Relaxed structures: Pt3PdGeSi3

Biaxial strain was applied to Pt3PdGeSi3 in the (100) plane. Positive strain is tensile. Indices refer to the conventional cell of the ordered crystal (Pm). The atoms and the rest of the lattice relaxed, so that the only stress is the imposed one.

Pt3PdGeSi3 (Pm), -0.5% biaxial strain in the (100) plane, relaxed in PBE (GPAW):
{"group": "Pm", "cell": {"a": 5.719, "b": 3.603, "c": 6.069, "beta": 90.16}, "sites": [["Ge", "1a", 0.1818, 0, 0.5845], ["Pd", "1b", 0.5061, 0.5, 0.6946], ["Pt", "1a", 0.5029, 0, 0.2988], ["Pt", "1a", 0.9969, 0, 0.192], ["Pt", "1b", 0.9927, 0.5, 0.8143], ["Si", "1a", 0.6844, 0, 0.9188], ["Si", "1b", 0.3171, 0.5, 0.0796], ["Si", "1b", 0.8181, 0.5, 0.4174]]}

Pt3PdGeSi3 (Pm), -1% biaxial strain in the (100) plane, relaxed in PBE (GPAW):
{"group": "Pm", "cell": {"a": 5.749, "b": 3.585, "c": 6.039, "beta": 90.18}, "sites": [["Ge", "1a", 0.1823, 0, 0.5842], ["Pd", "1b", 0.5059, 0.5, 0.6944], ["Pt", "1a", 0.5036, 0, 0.299], ["Pt", "1a", 0.9971, 0, 0.192], ["Pt", "1b", 0.9918, 0.5, 0.8141], ["Si", "1a", 0.6842, 0, 0.9191], ["Si", "1b", 0.3168, 0.5, 0.0792], ["Si", "1b", 0.8185, 0.5, 0.4179]]}

Pt3PdGeSi3 (Pm), -1.5% biaxial strain in the (100) plane, relaxed in PBE (GPAW):
{"group": "Pm", "cell": {"a": 5.78, "b": 3.566, "c": 6.008, "beta": 90.21}, "sites": [["Ge", "1a", 0.1829, 0, 0.584], ["Pd", "1b", 0.5057, 0.5, 0.6943], ["Pt", "1a", 0.5041, 0, 0.2991], ["Pt", "1a", 0.9973, 0, 0.192], ["Pt", "1b", 0.9908, 0.5, 0.8139], ["Si", "1a", 0.684, 0, 0.9195], ["Si", "1b", 0.3164, 0.5, 0.0789], ["Si", "1b", 0.8188, 0.5, 0.4184]]}

Pt3PdGeSi3 (Pm), -1.5% biaxial strain in the (100) plane, other dimensions held, relaxed in PBE (GPAW):
{"group": "Pm", "cell": {"a": 5.69, "b": 3.566, "c": 6.008, "beta": 90.13}, "sites": [["Ge", "1a", 0.1809, 0, 0.5842], ["Pd", "1b", 0.5037, 0.5, 0.6936], ["Pt", "1a", 0.5056, 0, 0.3009], ["Pt", "1a", 0.9993, 0, 0.1907], ["Pt", "1b", 0.9903, 0.5, 0.8145], ["Si", "1a", 0.6822, 0, 0.9189], ["Si", "1b", 0.3185, 0.5, 0.0791], ["Si", "1b", 0.8194, 0.5, 0.418]]}
